Relaxed structures: CdCuS2

Films of CdCuS2 with (11-20) faces were cut to different thicknesses. Each has the bulk's composition, and bare surfaces. Indices refer to the conventional cell of the ordered crystal (P3m1). The in-plane lattice was held at the bulk's, and all atoms relaxed.

CdCuS2 (P3m1), relaxed in PBEsol (GPAW):
{"group": "P3m1", "cell": {"a": 3.807, "c": 6.507}, "sites": [["Cd", "1c", "2/3", "1/3", 0.5165], ["Cu", "1b", "1/3", "2/3", 0.995], ["S", "1b", "1/3", "2/3", 0.3414], ["S", "1c", "2/3", "1/3", 0.897]]}

The (11-20) surface of CdCuS2 (P3m1), 3.8 Å film, relaxed in PBEsol (GPAW):
8
Lattice="6.5081 0 0 0 6.5935 0 0 0 14.9025" pbc="T T F"
S 4.265 0.894 5.959
Cu 6.228 0.878 6.912
S 0.871 5.619 6.908
Cd 3.279 5.796 7.411
Cd 3.279 2.499 7.492
S 0.871 2.322 7.995
Cu 6.228 4.175 7.991
S 4.265 4.191 8.943

The (11-20) surface of CdCuS2 (P3m1), 5.7 Å film, relaxed in PBEsol (GPAW):
12
Lattice="6.5081 0 0 0 6.5935 0 0 0 16.805" pbc="T T F"
S 4.274 1.346 6.184
S 0.772 5.426 6.617
Cd 3.171 5.86 6.744
Cu 6.214 0.709 6.979
S 0.754 2.101 8.403
Cd 3.325 2.124 8.403
Cu 0.143 4.259 8.403
S 4.337 4.396 8.403
Cu 6.214 0.709 9.826
Cd 3.171 5.86 10.061
S 0.772 5.426 10.188
S 4.274 1.346 10.621

The (11-20) surface of CdCuS2 (P3m1), 7.6 Å film, relaxed in PBEsol (GPAW):
16
Lattice="6.5081 0 0 0 6.5935 0 0 0 18.7076" pbc="T T F"
S 4.3 1.341 6.078
S 0.794 5.454 6.676
Cd 3.201 5.904 6.828
Cu 6.201 0.709 6.963
Cd 3.227 2.178 8.178
S 0.686 2.088 8.421
Cu 0.09 4.289 8.415
S 4.28 4.411 8.459
S 4.28 1.114 10.248
Cu 0.09 0.992 10.292
S 0.686 5.385 10.286
Cd 3.227 5.474 10.529
Cu 6.201 4.006 11.745
Cd 3.201 2.608 11.879
S 0.794 2.157 12.031
S 4.3 4.638 12.629
